Relaxed structures: MgCdPCl

In MgCdPCl, one P atom in 8 was replaced by Ge or Se. All runs used one cell of 32 atoms, in which the atoms and the lattice relaxed.

MgCdPCl (I212121), relaxed in PBE (VASP):
{"group": "I2_12_12_1", "cell": {"a": 6.012, "b": 6.348, "c": 11.817}, "sites": [["Cd", "4c", 0, 0.25, 0.1908], ["Cl", "4b", 0.25, 0.0473, 0.5], ["Mg", "4c", 0, 0.25, 0.622], ["P", "4a", 0.208, 0.5, 0.75]]}

Ge substituting for P in MgCdPCl (I212121), 1 in 8, spin-polarized, relaxed in PBE (VASP):
32
Lattice="-5.9845 -6.4402 -0.0591 -5.9845 6.4402 0.0591 5.9845 -0.113 -11.9968" pbc="T T T"
Mg -3.123 -1.992 -10.658
Mg 3.11 -1.624 -10.602
Cd 0.132 -4.927 -9.734
Cd -0.115 1.468 -9.23
P -4.211 3.258 -9.068
Ge -2.21 -0.085 -8.998
P 4.361 -0.085 -8.998
P -4.211 -3.427 -8.927
Cd -0.115 -1.638 -8.765
Cd -5.853 -1.682 -8.32
Mg -2.875 -4.986 -7.453
Mg -3.123 1.822 -7.338
Cl -1.481 -3.616 -6.011
Cl 1.543 0.275 -5.938
Cl -4.494 0.384 -5.931
Cl -1.469 2.919 -5.936
Mg -6.001 1.601 -4.454
Mg 0.041 1.581 -4.516
Cd -2.985 -1.648 -3.727
Cd -2.985 4.828 -3.619
P -4.736 -3.248 -3.029
P -1.24 -0.035 -3.049
P -4.717 3.192 -2.97
P -7.225 -0.021 -2.95
Cd -8.969 1.591 -2.271
Cd -2.985 1.556 -2.32
Mg -5.944 -1.638 -1.483
Mg -6.001 4.782 -1.485
Cl -7.453 -2.975 -0.063
Cl -10.479 -0.441 -0.067
Cl -4.442 -0.331 -0.06
Cl -7.466 3.559 0.012

Se substituting for P in MgCdPCl (I212121), 1 in 8, relaxed in PBE (VASP):
32
Lattice="-6.0042 -6.3777 0.0499 -6.0042 6.3777 -0.0499 6.0042 0.0939 -11.9608" pbc="T T T"
Cl -1.474 -2.745 -11.918
Cl -4.512 -0.249 -11.859
Cl 1.412 -0.203 -11.839
Mg -3.034 -1.588 -10.495
Mg 2.998 -1.51 -10.5
Cd 0.092 1.826 -9.912
Cd -0.042 -4.733 -9.661
P -4.213 3.189 -9.091
Se -1.657 0.07 -8.971
P 4.213 0.07 -8.971
P -4.213 -3.048 -8.851
Cd -6.047 -1.504 -8.23
Cd 0.092 -1.685 -8.029
Mg -3.006 -4.727 -7.391
Mg -3.034 1.729 -7.447
Cl 1.412 0.344 -6.103
Cl -4.512 0.39 -6.082
Cl -1.474 2.885 -6.023
Cl -1.47 -3.478 -5.946
Mg -5.981 1.605 -4.514
Mg 0.001 1.609 -4.514
Cd -3.053 -1.513 -3.576
Cd -3.047 4.862 -3.64
P -4.761 -3.165 -2.965
P -7.222 0.024 -2.998
P -1.218 0.023 -2.983
P -4.751 3.212 -3.015
Cd -9.057 1.559 -2.404
Cd -3.047 1.563 -2.39
Mg -6.004 -1.562 -1.467
Mg -5.981 4.82 -1.517
Cl -7.474 3.525 -0.035
